Orthorhombic Ni3Sn2Sb from first principles

The starting structure is a calculated one, made by putting other elements into a structure from the Materials Project or the Crystallography Open Database and relaxing it with the learned potential PET-OMat.

How was it computed?
VASP relaxed the cell in r2SCAN, with PBE PAW potentials (Ni, Sn_d, Sb), a 450 eV cutoff, Gaussian smearing of 0.1 eV. That geometry also served for the hybrid HSE06 (VASP). A copy was also relaxed with PBEsol (VASP) and the machine-learned potential PET-OMat-S.

Computing times, on virtual CPUs of a shared AMD EPYC server
Method | k-points | One run
r2SCAN (VASP) | 6×6×6 | 3.6 min on 12 CPUs
PBEsol (VASP) | 6×6×6 | 1.9 min on 6 CPUs
SCAN (VASP) | 6×6×6 | 8.5 min on 4 CPUs
HSE06 (VASP) | 6×6×6 | 2.4 h on 16 CPUs
PET-OMat-S | n/a | under 1 s on 1 CPU
One run is the wall time to compute the 12-atom cell from scratch, at fixed geometry with those k-points, plus any analysis of its bands, orbitals and charges, which differs between methods. HSE06 (VASP) takes its exact exchange from every second k-point along each axis.

The properties listed below are for a state with no moment on Ni. HSE06 tends to make a metal's bands too wide and its moments too large, so a GGA is often nearer to measurement. The density of states is a broadened average over interpolated bands, and can be 20% or more from the value at the Fermi level itself.

Where are the atoms?
Orthorhombic, Cmcm (No. 63), with a = 11.869 Å, b = 6.819 Å, c = 5.040 Å
Ni 4a (0, 0, 0), 8e (0.3385, 0, 0)
Sn 8g (0.3301, 0.337, 1/4)
Sb 4c (0, 0.327, 1/4)

What does the calculation predict?
Formation energy (eV/atom): r2SCAN gives −0.257, PBEsol gives −0.336, PET-OMat-S gives −0.272
Volume per atom (Å³): r2SCAN gives 16.99, PBEsol gives 16.72, PET-OMat-S gives 17.39
Bulk modulus (GPa): PET-OMat-S gives 114
Density of states within 0.4 eV of E_F (states/eV per atom): r2SCAN gives 0.46, HSE06 gives 0.33, PBEsol gives 0.47

It has no band gap in r2SCAN, and the states at the Fermi level are mainly Ni d. It has none in HSE06 either.

What is known of its stability?
At 0 K, PET-OMat-S finds no imaginary vibration in a supercell of 24 atoms.